Relaxed structures: Ga6PAs5

Biaxial strain was applied to Ga6PAs5 in the (10-10) plane. Positive strain is tensile. The atoms and the rest of the lattice relaxed, so that the only stress is the imposed one.

Ga6PAs5 (P3m1), -2.4% biaxial strain in the (10-10) plane, relaxed in r2SCAN (VASP):
{"group": "Cm", "cell": {"a": 6.966, "b": 3.873, "c": 19.164, "beta": 90.0}, "sites": [["As", "2a", 0.0052, 0, 0.9597], ["As", "2a", 0.0054, 0, 0.6236], ["As", "2a", 0.3281, 0, 0.7917], ["As", "2a", 0.3282, 0, 0.1277], ["As", "2a", 0.3283, 0, 0.4555], ["Ga", "2a", 0.3345, 0, 0.0017], ["Ga", "2a", 0.3346, 0, 0.3292], ["Ga", "2a", 0.3347, 0, 0.6656], ["Ga", "2a", 0.4988, 0.5, 0.8337], ["Ga", "2a", 0.4989, 0.5, 0.1701], ["Ga", "2a", 0.499, 0.5, 0.4976], ["P", "2a", 0.0044, 0, 0.292]]}

Ga6PAs5 (P3m1), -2.4% biaxial strain in the (10-10) plane, relaxed in PBEsol (VASP):
{"group": "Cm", "cell": {"a": 6.963, "b": 3.868, "c": 19.126, "beta": 90.0}, "sites": [["As", "2a", 0.0055, 0, 0.9599], ["As", "2a", 0.0056, 0, 0.6235], ["As", "2a", 0.3277, 0, 0.4554], ["As", "2a", 0.3279, 0, 0.7917], ["As", "2a", 0.328, 0, 0.128], ["Ga", "2a", 0.3345, 0, 0.0018], ["Ga", "2a", 0.3347, 0, 0.6655], ["Ga", "2a", 0.3348, 0, 0.3288], ["Ga", "2a", 0.4987, 0.5, 0.4973], ["Ga", "2a", 0.4989, 0.5, 0.8336], ["Ga", "2a", 0.499, 0.5, 0.1703], ["P", "2a", 0.0049, 0, 0.2922]]}

Ga6PAs5 (P3m1), -1.2% biaxial strain in the (10-10) plane, relaxed in r2SCAN (VASP):
{"group": "Cm", "cell": {"a": 6.918, "b": 3.921, "c": 19.4, "beta": 90.01}, "sites": [["As", "2a", 0.0022, 0, 0.9596], ["As", "2a", 0.0025, 0, 0.6234], ["As", "2a", 0.3309, 0, 0.4553], ["As", "2a", 0.331, 0, 0.7915], ["As", "2a", 0.331, 0, 0.1275], ["Ga", "2a", 0.3336, 0, 0.0019], ["Ga", "2a", 0.3339, 0, 0.6658], ["Ga", "2a", 0.3339, 0, 0.3294], ["Ga", "2a", 0.4996, 0.5, 0.4978], ["Ga", "2a", 0.4997, 0.5, 0.834], ["Ga", "2a", 0.4997, 0.5, 0.1704], ["P", "2a", 0.0021, 0, 0.2917]]}

Ga6PAs5 (P3m1), -1.2% biaxial strain in the (10-10) plane, relaxed in PBEsol (VASP):
{"group": "Cm", "cell": {"a": 6.912, "b": 3.916, "c": 19.362, "beta": 90.0}, "sites": [["As", "2a", 0.0025, 0, 0.9596], ["As", "2a", 0.0026, 0, 0.6233], ["As", "2a", 0.3307, 0, 0.4551], ["As", "2a", 0.3308, 0, 0.7915], ["As", "2a", 0.3308, 0, 0.1277], ["Ga", "2a", 0.3338, 0, 0.0021], ["Ga", "2a", 0.3339, 0, 0.6657], ["Ga", "2a", 0.334, 0, 0.3291], ["Ga", "2a", 0.4995, 0.5, 0.4976], ["Ga", "2a", 0.4995, 0.5, 0.8339], ["Ga", "2a", 0.4996, 0.5, 0.1705], ["P", "2a", 0.0024, 0, 0.2918]]}

Ga6PAs5 (P3m1), +1.2% biaxial strain in the (10-10) plane, relaxed in r2SCAN (VASP):
{"group": "Cm", "cell": {"a": 6.832, "b": 4.016, "c": 19.871, "beta": 90.0}, "sites": [["As", "2a", 0.0021, 0, 0.9592], ["As", "2a", 0.0021, 0, 0.6229], ["As", "2a", 0.1644, 0.5, 0.1273], ["As", "2a", 0.1645, 0.5, 0.791], ["As", "2a", 0.1649, 0.5, 0.455], ["Ga", "2a", 0.0002, 0, 0.498], ["Ga", "2a", 0.1669, 0.5, 0.666], ["Ga", "2a", 0.1669, 0.5, 0.0024], ["Ga", "2a", 0.167, 0.5, 0.3298], ["Ga", "2a", 0.4996, 0.5, 0.1708], ["Ga", "2a", 0.4998, 0.5, 0.8342], ["P", "2a", 0.0017, 0, 0.2913]]}

Ga6PAs5 (P3m1), +1.2% biaxial strain in the (10-10) plane, relaxed in PBEsol (VASP):
{"group": "Cm", "cell": {"a": 6.819, "b": 4.011, "c": 19.832, "beta": 90.0}, "sites": [["As", "2a", 0.0022, 0, 0.6229], ["As", "2a", 0.0023, 0, 0.9593], ["As", "2a", 0.1643, 0.5, 0.4547], ["As", "2a", 0.1645, 0.5, 0.1274], ["As", "2a", 0.1645, 0.5, 0.7911], ["Ga", "2a", 0.1669, 0.5, 0.6661], ["Ga", "2a", 0.167, 0.5, 0.0025], ["Ga", "2a", 0.1671, 0.5, 0.3295], ["Ga", "2a", 0.4996, 0.5, 0.4979], ["Ga", "2a", 0.4998, 0.5, 0.1709], ["Ga", "2a", 0.4999, 0.5, 0.8343], ["P", "2a", 0.002, 0, 0.2913]]}

Ga6PAs5 (P3m1), +2.4% biaxial strain in the (10-10) plane, relaxed in r2SCAN (VASP):
{"group": "Cm", "cell": {"a": 6.793, "b": 4.063, "c": 20.107, "beta": 90.0}, "sites": [["As", "2a", 0.0037, 0, 0.9591], ["As", "2a", 0.0045, 0, 0.6228], ["As", "2a", 0.1621, 0.5, 0.1272], ["As", "2a", 0.1625, 0.5, 0.7909], ["As", "2a", 0.1631, 0.5, 0.4549], ["Ga", "2a", 0.0002, 0, 0.4982], ["Ga", "2a", 0.1667, 0.5, 0.0025], ["Ga", "2a", 0.1675, 0.5, 0.6661], ["Ga", "2a", 0.1675, 0.5, 0.33], ["Ga", "2a", 0.4991, 0.5, 0.1709], ["Ga", "2a", 0.4995, 0.5, 0.8343], ["P", "2a", 0.0035, 0, 0.2911]]}

Ga6PAs5 (P3m1), +2.4% biaxial strain in the (10-10) plane, relaxed in PBEsol (VASP):
{"group": "Cm", "cell": {"a": 6.778, "b": 4.058, "c": 20.067, "beta": 90.0}, "sites": [["As", "2a", 0.0044, 0, 0.3772], ["As", "2a", 0.0045, 0, 0.0408], ["As", "2a", 0.1622, 0.5, 0.5454], ["As", "2a", 0.1623, 0.5, 0.209], ["As", "2a", 0.1623, 0.5, 0.8727], ["Ga", "2a", 0.1671, 0.5, 0.3338], ["Ga", "2a", 0.1672, 0.5, 0.9973], ["Ga", "2a", 0.1675, 0.5, 0.6703], ["Ga", "2a", 0.4995, 0.5, 0.502], ["Ga", "2a", 0.4995, 0.5, 0.1656], ["Ga", "2a", 0.4996, 0.5, 0.829], ["P", "2a", 0.0039, 0, 0.7089]]}

Ga6PAs5 (P3m1), +2.4% biaxial strain in the (10-10) plane, other dimensions held, relaxed in r2SCAN (VASP):
{"group": "Cm", "cell": {"a": 6.873, "b": 4.063, "c": 20.107, "beta": 90.0}, "sites": [["As", "2a", 0.3359, 0, 0.455], ["As", "2a", 0.3362, 0, 0.1274], ["As", "2a", 0.3362, 0, 0.791], ["As", "2a", 0.4972, 0.5, 0.623], ["As", "2a", 0.4972, 0.5, 0.9592], ["Ga", "2a", 0.0002, 0, 0.498], ["Ga", "2a", 0.0006, 0, 0.1708], ["Ga", "2a", 0.0006, 0, 0.8341], ["Ga", "2a", 0.3326, 0, 0.3299], ["Ga", "2a", 0.3329, 0, 0.0024], ["Ga", "2a", 0.3329, 0, 0.666], ["P", "2a", 0.4976, 0.5, 0.2912]]}

Ga6PAs5 (P3m1), +2.4% biaxial strain in the (10-10) plane, other dimensions held, relaxed in PBEsol (VASP):
{"group": "Cm", "cell": {"a": 6.864, "b": 4.058, "c": 20.067, "beta": 90.0}, "sites": [["As", "2a", 0.0029, 0, 0.3771], ["As", "2a", 0.0029, 0, 0.0407], ["As", "2a", 0.1638, 0.5, 0.5452], ["As", "2a", 0.1638, 0.5, 0.2089], ["As", "2a", 0.1639, 0.5, 0.8725], ["Ga", "2a", 0.1671, 0.5, 0.3339], ["Ga", "2a", 0.1671, 0.5, 0.9975], ["Ga", "2a", 0.1673, 0.5, 0.6705], ["Ga", "2a", 0.4996, 0.5, 0.1657], ["Ga", "2a", 0.4996, 0.5, 0.5021], ["Ga", "2a", 0.4996, 0.5, 0.8291], ["P", "2a", 0.0025, 0, 0.7088]]}
